Crystal record: Sc3InAl2N6 (C2)

The starting structure is that of ScN (Fm-3m), with 1/6 of the Sc replaced by In and 1/3 of the Sc replaced by Al in one ordered arrangement.

How was it computed?
Structure relaxed by r2SCAN in the program VASP. Also run on that structure: the hybrid PBE0 (VASP). Relaxed separately: PBEsol (VASP).

Computing times, on virtual CPUs of a shared Intel Xeon server
Method | k-points | One run
r2SCAN (VASP) | 6×6×5 | not given
r2SCAN (GPAW) | 6×6×5 | 24 min on 8 CPUs
PBEsol (VASP) | 6×6×5 | not given
r2SCAN+rVV10 (VASP) | 6×6×5 | not given
PBE0 (VASP) | 3×3×3 | not given
One run is the wall time to compute the 12-atom cell from scratch, at fixed geometry with those k-points, plus any analysis of its bands, orbitals and charges, which differs between methods.

The PBE0 k-mesh misses a band edge, which was reached by a step of 0.40 eV along the r2SCAN bands.

What does the calculation predict?
Property | Method and value
Band gap (eV) | r2SCAN gives 1.72, PBE0 gives 3.26, PBEsol gives 1.24
Formation energy (eV/atom) | r2SCAN gives −1.476, PBEsol gives −1.375
Volume per atom (Å³) | r2SCAN gives 10.62, PBEsol gives 10.50
Harmonic-mean electron mass (m_e) | r2SCAN gives 0.493, PBEsol gives 0.455
Harmonic-mean hole mass (m_e) | r2SCAN gives 0.52, PBEsol gives 0.50

In r2SCAN the gap is indirect; the valence edge is mainly N p; the conduction edge is mainly Sc d.

What is known of its stability?
At 0 K, the machine-learned potential PET-OMat-S finds no imaginary vibration at the zone centre.

Where are the atoms?
The crystal is monoclinic (C2). Its primitive cell in POSCAR format:
Sc3InAl2N6
1.0
-0.902 -4.6406 -2.5406
-0.902 4.6406 -2.5406
5.4045 0 -0.0011
N Al Sc In
6 2 3 1
Direct
0.4227 0.083 0.2665
0.775 0.7682 0.2671
0.5844 0.9308 0.7277
0.0692 0.4156 0.2723
0.917 0.5773 0.7335
0.2318 0.225 0.7329
0.1658 0.8342 0.5
0.8333 0.1667 0.5
0.0006 0.9994 0
0.6674 0.3326 0
0.4987 0.5013 0.5
0.3341 0.6659 0